Computed properties of NaMnOTe (R3m)

This crystal was built from NaCoOTe (R3m; itself made from NaCoO2 by substitution) by replacing Co by Mn.

The geometry is from PBEsol (420 eV cutoff) under symmetry constraints. Single-point runs followed with r2SCAN. Values from the machine-learned potential SevenNet-0 follow a separate relaxation.

Computing times, on virtual CPUs of a shared Intel Xeon (Granite Rapids) server
Method | k-points | One run
PBEsol | 12×12×12 | 3.3 min on 2 CPUs
r2SCAN | 12×12×12 | 2.8 min on 2 CPUs
SevenNet-0 | n/a | under 1 s on 1 CPU
One run is the wall time to compute the 4-atom cell from scratch, at fixed geometry with those k-points, plus any analysis of its bands, orbitals and charges, which differs between methods.

The density of states is a broadened average over interpolated bands, and can be 20% or more from the value at the Fermi level itself. The formation energy's elemental references include antiferromagnetic fcc Mn. The Fermi velocity is from interpolated bands, which at times puts it 10 to 20% too low. Bulk NaMnOTe was computed with parallel spins. At its relaxed geometry under PBEsol, the lower of two antiparallel starts ends about 40 meV per magnetic atom lower, so the moment, gap and stability given are not the ground state's.

Property | Method and value
Formation energy (eV/atom) | PBEsol gives −0.854
Spin moment per atom (μB) | PBEsol gives 1.05, r2SCAN gives 1.09
Volume per atom (Å³) | PBEsol gives 17.03, SevenNet-0 gives 18.58
Bulk modulus (GPa) | SevenNet-0 gives 34
Density of states at E_F (states/eV per atom) | PBEsol gives 0.28, r2SCAN gives 0.25
Mean Fermi velocity (10⁵ m/s) | PBEsol gives 4.8, r2SCAN gives 5.7

It has no band gap in PBEsol, and the states at the Fermi level are mainly Te p and Mn d.

At 0 K, SevenNet-0 finds it unstable, with imaginary vibration in a supercell of 64 atoms (down to 66i cm⁻¹).

Trigonal, R3m (No. 160, hexagonal axes), with a = 3.393 Å, c = 20.497 Å
O 3a (0, 0, 0.7635)
Na 3a (0, 0, 0.0280)
Mn 3a (0, 0, 0.4747)
Te 3a (0, 0, 0.2338)